Relaxed structures: CaIn2Bi

One point defect at a time was put into CaIn2Bi: In vacancy; Ca-on-Bi antisite; Ca interstitial. The perfect cell has 32 atoms. Its lattice was held, and the atoms relaxed.

CaIn2Bi (P4/mmm), relaxed in r2SCAN+D3(BJ):
{"group": "P4/mmm", "cell": {"a": 4.64, "c": 5.056}, "sites": [["Bi", "1c", 0.5, 0.5, 0], ["Ca", "1a", 0, 0, 0], ["In", "2e", 0, 0.5, 0.5]]}

A neutral In vacancy in CaIn2Bi (P4/mmm), 32-atom cell, relaxed in r2SCAN:
{"group": "Fmmm", "cell": {"a": 10.259, "b": 18.674, "c": 18.674}, "sites": [["Bi", "16j", 0.25, 0.25, 0.1255], ["Bi", "16n", 0.2375, 0, 0.1239], ["Ca", "16k", 0.25, 0.1237, 0.25], ["Ca", "16o", 0.2462, 0.1248, 0.5], ["In", "4b", 0, 0, 0.5], ["In", "8c", 0, 0.25, 0.25], ["In", "8h", 0, 0.2443, 0], ["In", "8i", 0, 0, 0.2552], ["In", "16m", 0, 0.1236, 0.1248], ["In", "16m", 0, 0.1239, 0.3754]]}

A neutral In vacancy in CaIn2Bi (P4/mmm), 32-atom cell, relaxed in PBEsol:
{"group": "Fmmm", "cell": {"a": 10.024, "b": 18.534, "c": 18.534}, "sites": [["Bi", "16j", 0.25, 0.25, 0.1255], ["Bi", "16n", 0.2387, 0, 0.1237], ["Ca", "16k", 0.25, 0.1238, 0.25], ["Ca", "16o", 0.2472, 0.1247, 0.5], ["In", "4b", 0, 0, 0.5], ["In", "8c", 0, 0.25, 0.25], ["In", "8h", 0, 0.2458, 0], ["In", "8i", 0, 0, 0.2547], ["In", "16m", 0, 0.1236, 0.1241], ["In", "16m", 0, 0.1237, 0.3755]]}

A neutral In vacancy in CaIn2Bi (P4/mmm), 32-atom cell, relaxed in r2SCAN+D3(BJ):
{"group": "Fmmm", "cell": {"a": 10.112, "b": 18.561, "c": 18.561}, "sites": [["Bi", "16j", 0.25, 0.25, 0.1255], ["Bi", "16n", 0.236, 0, 0.3765], ["Ca", "16k", 0.25, 0.1237, 0.25], ["Ca", "16o", 0.2461, 0.1248, 0], ["In", "4a", 0, 0, 0], ["In", "8c", 0, 0.25, 0.25], ["In", "8h", 0, 0.2445, 0.5], ["In", "8i", 0, 0, 0.2447], ["In", "16m", 0, 0.1235, 0.1248], ["In", "16m", 0, 0.1237, 0.3756]]}

A neutral Ca-on-Bi antisite in CaIn2Bi (P4/mmm), 32-atom cell, relaxed in r2SCAN:
{"group": "I4/mmm", "cell": {"a": 13.205, "c": 10.259}, "sites": [["Bi", "2b", 0, 0, 0.5], ["Bi", "4c", 0, 0.5, 0], ["Bi", "8h", 0.2487, 0.2487, 0.5], ["Ca", "2a", 0, 0, 0], ["Ca", "8i", 0, 0.2625, 0], ["Ca", "8j", 0, 0.2475, 0.5], ["In", "16k", 0.1263, 0.3737, 0.25], ["In", "16m", 0.1242, 0.1242, 0.2393]]}

A neutral Ca-on-Bi antisite in CaIn2Bi (P4/mmm), 32-atom cell, relaxed in PBEsol:
{"group": "I4/mmm", "cell": {"a": 13.106, "c": 10.024}, "sites": [["Bi", "2b", 0, 0, 0.5], ["Bi", "4c", 0, 0.5, 0], ["Bi", "8h", 0.2483, 0.2483, 0.5], ["Ca", "2a", 0, 0, 0], ["Ca", "8i", 0, 0.2613, 0], ["Ca", "8j", 0, 0.2481, 0.5], ["In", "16k", 0.1257, 0.3743, 0.25], ["In", "16m", 0.1244, 0.1244, 0.2411]]}

A neutral Ca-on-Bi antisite in CaIn2Bi (P4/mmm), 32-atom cell, relaxed in r2SCAN+D3(BJ):
{"group": "I4/mmm", "cell": {"a": 13.125, "c": 10.112}, "sites": [["Bi", "2b", 0, 0, 0.5], ["Bi", "4c", 0, 0.5, 0], ["Bi", "8h", 0.2484, 0.2484, 0.5], ["Ca", "2a", 0, 0, 0], ["Ca", "8i", 0, 0.2615, 0], ["Ca", "8j", 0, 0.2478, 0.5], ["In", "16k", 0.1262, 0.3738, 0.25], ["In", "16m", 0.1242, 0.1242, 0.2398]]}

A neutral Ca interstitial in CaIn2Bi (P4/mmm), 32-atom cell, relaxed in r2SCAN:
{"group": "I4/mmm", "cell": {"a": 13.205, "c": 10.259}, "sites": [["Bi", "4d", 0, 0.5, 0.25], ["Bi", "4e", 0, 0, 0.2976], ["Bi", "8f", 0.25, 0.25, 0.25], ["Ca", "2a", 0, 0, 0], ["Ca", "16n", 0, 0.2469, 0.2351], ["In", "8h", 0.1334, 0.1334, 0.5], ["In", "8h", 0.1585, 0.1585, 0], ["In", "16l", 0.1144, 0.3727, 0.5]]}

A neutral Ca interstitial in CaIn2Bi (P4/mmm), 32-atom cell, relaxed in PBEsol:
{"group": "I4/mmm", "cell": {"a": 13.106, "c": 10.024}, "sites": [["Bi", "4d", 0, 0.5, 0.25], ["Bi", "4e", 0, 0, 0.2015], ["Bi", "8f", 0.25, 0.25, 0.25], ["Ca", "2b", 0, 0, 0.5], ["Ca", "16n", 0, 0.247, 0.2627], ["In", "8h", 0.1335, 0.1335, 0], ["In", "8h", 0.1564, 0.1564, 0.5], ["In", "16l", 0.1153, 0.3734, 0]]}

A neutral Ca interstitial in CaIn2Bi (P4/mmm), 32-atom cell, relaxed in r2SCAN+D3(BJ):
{"group": "I4/mmm", "cell": {"a": 13.125, "c": 10.112}, "sites": [["Bi", "4d", 0, 0.5, 0.25], ["Bi", "4e", 0, 0, 0.298], ["Bi", "8f", 0.25, 0.25, 0.25], ["Ca", "2a", 0, 0, 0], ["Ca", "16n", 0, 0.2469, 0.2356], ["In", "8h", 0.1333, 0.1333, 0.5], ["In", "8h", 0.1575, 0.1575, 0], ["In", "16l", 0.1147, 0.3726, 0.5]]}
